Relaxed structures: Mo2STe3

In Mo2STe3, one Mo atom in 12 (next to 6 Te) was replaced by Nb or In. All runs used one cell of 36 atoms, in which the atoms and the lattice relaxed.

Nb substituting for Mo (next to 6 Te) in Mo2STe3 (P-3m1), 1 in 12, spin-polarized, relaxed in rev-vdW-DF2 (VASP):
{"group": "P31m", "cell": {"a": 5.963, "c": 27.323}, "sites": [["Mo", "1a", 0, 0, 0.1071], ["Mo", "2b", "1/3", "2/3", 0.1071], ["Mo", "2b", "1/3", "2/3", 0.6306], ["Mo", "3c", 0, 0.6668, 0.8934], ["Mo", "3c", 0, 0.6672, 0.369], ["Nb", "1a", 0, 0, 0.6305], ["S", "1a", 0, 0, 0.9461], ["S", "2b", "1/3", "2/3", 0.9461], ["S", "3c", 0, 0.6667, 0.0543], ["Te", "1a", 0, 0, 0.3013], ["Te", "1a", 0, 0, 0.4371], ["Te", "1a", 0, 0, 0.8244], ["Te", "2b", "1/3", "2/3", 0.3014], ["Te", "2b", "1/3", "2/3", 0.4368], ["Te", "2b", "1/3", "2/3", 0.8246], ["Te", "3c", 0, 0.6611, 0.5616], ["Te", "3c", 0, 0.6612, 0.6995], ["Te", "3c", 0, 0.6667, 0.1758]]}

In substituting for Mo (next to 6 Te) in Mo2STe3 (P-3m1), 1 in 12, spin-polarized, relaxed in rev-vdW-DF2 (VASP):
{"group": "P31m", "cell": {"a": 5.983, "c": 27.566}, "sites": [["In", "1a", 0, 0, 0.6301], ["Mo", "1a", 0, 0, 0.1073], ["Mo", "2b", "1/3", "2/3", 0.1073], ["Mo", "2b", "1/3", "2/3", 0.6302], ["Mo", "3c", 0, 0.667, 0.8958], ["Mo", "3c", 0, 0.6675, 0.3667], ["S", "1a", 0, 0, 0.9479], ["S", "2b", "1/3", "2/3", 0.948], ["S", "3c", 0, 0.6667, 0.0551], ["Te", "1a", 0, 0, 0.2996], ["Te", "1a", 0, 0, 0.4341], ["Te", "1a", 0, 0, 0.8276], ["Te", "2b", "1/3", "2/3", 0.2998], ["Te", "2b", "1/3", "2/3", 0.4336], ["Te", "2b", "1/3", "2/3", 0.8279], ["Te", "3c", 0, 0.6394, 0.5582], ["Te", "3c", 0, 0.6397, 0.7023], ["Te", "3c", 0, 0.6666, 0.1752]]}
